Crystal record: WPS5 (C2/c)

WPS5 was modelled from WPO5 (C2/c) by replacing O by S.

Method
The DFT code relaxed the cell in r2SCAN, with the DFT code's soft PAW datasets, plane waves to 500 eV, Gaussian smearing of 0.1 eV. A copy was also relaxed with the hybrid HSE06, PBEsol and the machine-learned potential PET-MAD-S 1.6.

Computing times, on virtual CPUs of a shared AMD EPYC server
Method | k-points | One run
r2SCAN | 6×6×4 | 72 s on 1 CPU
PBEsol | 6×6×4 | 43 s on 1 CPU
r2SCAN (second run) | 6×6×4 | 50 s on 1 CPU
HSE06 | 6×6×4 | 65 s on 6 CPUs
PET-MAD-S 1.6 | n/a | under 1 s on 1 CPU
One run is the wall time to compute the 14-atom cell from scratch, at fixed geometry with those k-points, plus any analysis of its bands, orbitals and charges, which differs between methods.

An atom moved by 1.0 Å as the cell relaxed, so its bonds may not be those that it was built with. The cell's proportions changed by 29% as it relaxed. The formation energy's elemental references include orthorhombic P and the S8 molecule. HSE06 tends to make a metal's bands too wide and its moments too large, so a GGA is often nearer to measurement. The density of states is a broadened average over interpolated bands, and can be 20% or more from the value at the Fermi level itself.

Properties
Property | Method and value
Formation energy (eV/atom) | r2SCAN gives −0.291, HSE06 gives −0.178, PBEsol gives −0.256
Volume per atom (Å³) | r2SCAN gives 21.68, HSE06 gives 21.53, PBEsol gives 20.81, PET-MAD-S 1.6 gives 21.49
Bulk modulus (GPa) | PET-MAD-S 1.6 gives 49
Density of states within 0.4 eV of E_F (states/eV per atom) | r2SCAN gives 0.33, HSE06 gives 0.26, PBEsol gives 0.36

It has no band gap in r2SCAN, and the states at the Fermi level are mainly W d and S p. It has none in HSE06 either.

Stability
At 0 K, PET-MAD-S 1.6 finds a vibration that is very soft or unstable.

Structure
{"space_group": "C2/c (No. 15)", "abc_angstrom": [7.575, 10.291, 8.642], "angles": [90, 115.67, 90], "sites": [["S", "4e", 0, 0.1748, 0.25], ["S", "8f", 0.2388, 0.0496, 0.6463], ["S", "8f", 0.4817, 0.1756, 0.0529], ["P", "4e", 0, 0.5506, 0.25], ["W", "4d", 0.25, 0.75, 0]]}